Relaxed structures: PdAl

The amount of Pt in PdAl was varied, by putting it in place of one Al atom in cells of 54, 32 and 16 atoms. In each cell the atoms and the lattice relaxed.

Pt substituting for Al in PdAl (Pm-3m), 3.7% Pt, relaxed in r2SCAN (our DFT code):
{"group": "Pm-3m", "cell": {"a": 9.163}, "sites": [["Al", "6e", 0, 0, 0.3151], ["Al", "8g", 0.3352, 0.3352, 0.3352], ["Al", "12i", 0, 0.334, 0.334], ["Pd", "1b", 0.5, 0.5, 0.5], ["Pd", "6f", 0.1656, 0.5, 0.5], ["Pd", "8g", 0.1786, 0.1786, 0.1786], ["Pd", "12j", 0.1631, 0.1631, 0.5], ["Pt", "1a", 0, 0, 0]]}

Pt substituting for Al in PdAl (Pm-3m), 3.7% Pt, relaxed in PBEsol (our DFT code):
{"group": "Pm-3m", "cell": {"a": 9.136}, "sites": [["Al", "6e", 0, 0, 0.3145], ["Al", "8g", 0.3353, 0.3353, 0.3353], ["Al", "12i", 0, 0.3341, 0.3341], ["Pd", "1b", 0.5, 0.5, 0.5], ["Pd", "6f", 0.1656, 0.5, 0.5], ["Pd", "8g", 0.1786, 0.1786, 0.1786], ["Pd", "12j", 0.1629, 0.1629, 0.5], ["Pt", "1a", 0, 0, 0]]}

Pt substituting for Al in PdAl (Pm-3m), 3.7% Pt, relaxed in HSE06 (our DFT code) (doubtful: the result may have an error that comes from the set-up or the analysis):
{"group": "Pm-3m", "cell": {"a": 9.168}, "sites": [["Al", "6e", 0, 0, 0.3103], ["Al", "8g", 0.3358, 0.3358, 0.3358], ["Al", "12i", 0, 0.3334, 0.3334], ["Pd", "1b", 0.5, 0.5, 0.5], ["Pd", "6f", 0.1639, 0.5, 0.5], ["Pd", "8g", 0.1808, 0.1808, 0.1808], ["Pd", "12j", 0.1627, 0.1627, 0.5], ["Pt", "1a", 0, 0, 0]]}

Pt substituting for Al in PdAl (Pm-3m), 6.25% Pt, relaxed in r2SCAN (our DFT code):
{"group": "Fm-3m", "cell": {"a": 12.224}, "sites": [["Al", "4a", 0, 0, 0], ["Al", "8c", 0.25, 0.25, 0.25], ["Al", "24d", 0, 0.25, 0.25], ["Al", "24e", 0, 0, 0.262], ["Pd", "32f", 0.122, 0.122, 0.122], ["Pd", "32f", 0.1325, 0.1325, 0.3675], ["Pt", "4b", 0, 0, 0.5]]}

Pt substituting for Al in PdAl (Pm-3m), 6.25% Pt, relaxed in PBEsol (our DFT code):
{"group": "Fm-3m", "cell": {"a": 12.186}, "sites": [["Al", "4a", 0, 0, 0], ["Al", "8c", 0.25, 0.25, 0.25], ["Al", "24d", 0, 0.25, 0.25], ["Al", "24e", 0, 0, 0.2622], ["Pd", "32f", 0.1221, 0.1221, 0.1221], ["Pd", "32f", 0.1323, 0.1323, 0.3677], ["Pt", "4b", 0, 0, 0.5]]}

Pt substituting for Al in PdAl (Pm-3m), 6.25% Pt, relaxed in HSE06 (our DFT code):
{"group": "Fm-3m", "cell": {"a": 12.229}, "sites": [["Al", "4a", 0, 0, 0], ["Al", "8c", 0.25, 0.25, 0.25], ["Al", "24d", 0, 0.25, 0.25], ["Al", "24e", 0, 0, 0.265], ["Pd", "32f", 0.1215, 0.1215, 0.1215], ["Pd", "32f", 0.1335, 0.1335, 0.3665], ["Pt", "4b", 0, 0, 0.5]]}

Pt substituting for Al in PdAl (Pm-3m), 12.5% Pt, relaxed in r2SCAN (our DFT code):
{"group": "Pm-3m", "cell": {"a": 6.122}, "sites": [["Al", "1b", 0.5, 0.5, 0.5], ["Al", "3c", 0, 0.5, 0.5], ["Al", "3d", 0, 0, 0.5], ["Pd", "8g", 0.2572, 0.2572, 0.2572], ["Pt", "1a", 0, 0, 0]]}

Pt substituting for Al in PdAl (Pm-3m), 12.5% Pt, relaxed in PBEsol (our DFT code):
{"group": "Pm-3m", "cell": {"a": 6.101}, "sites": [["Al", "1b", 0.5, 0.5, 0.5], ["Al", "3c", 0, 0.5, 0.5], ["Al", "3d", 0, 0, 0.5], ["Pd", "8g", 0.2568, 0.2568, 0.2568], ["Pt", "1a", 0, 0, 0]]}

Pt substituting for Al in PdAl (Pm-3m), 12.5% Pt, relaxed in LDA (VASP):
{"group": "Pm-3m", "cell": {"a": 6.061}, "sites": [["Al", "1b", 0.5, 0.5, 0.5], ["Al", "3c", 0, 0.5, 0.5], ["Al", "3d", 0, 0, 0.5], ["Pd", "8g", 0.2569, 0.2569, 0.2569], ["Pt", "1a", 0, 0, 0]]}

Pt substituting for Al in PdAl (Pm-3m), 12.5% Pt, relaxed in SCAN (VASP):
{"group": "Pm-3m", "cell": {"a": 6.082}, "sites": [["Al", "1b", 0.5, 0.5, 0.5], ["Al", "3c", 0, 0.5, 0.5], ["Al", "3d", 0, 0, 0.5], ["Pd", "8g", 0.2569, 0.2569, 0.2569], ["Pt", "1a", 0, 0, 0]]}

Pt substituting for Al in PdAl (Pm-3m), 12.5% Pt, relaxed in HSE06 (our DFT code):
{"group": "Pm-3m", "cell": {"a": 6.122}, "sites": [["Al", "1b", 0.5, 0.5, 0.5], ["Al", "3c", 0, 0.5, 0.5], ["Al", "3d", 0, 0, 0.5], ["Pd", "8g", 0.2575, 0.2575, 0.2575], ["Pt", "1a", 0, 0, 0]]}
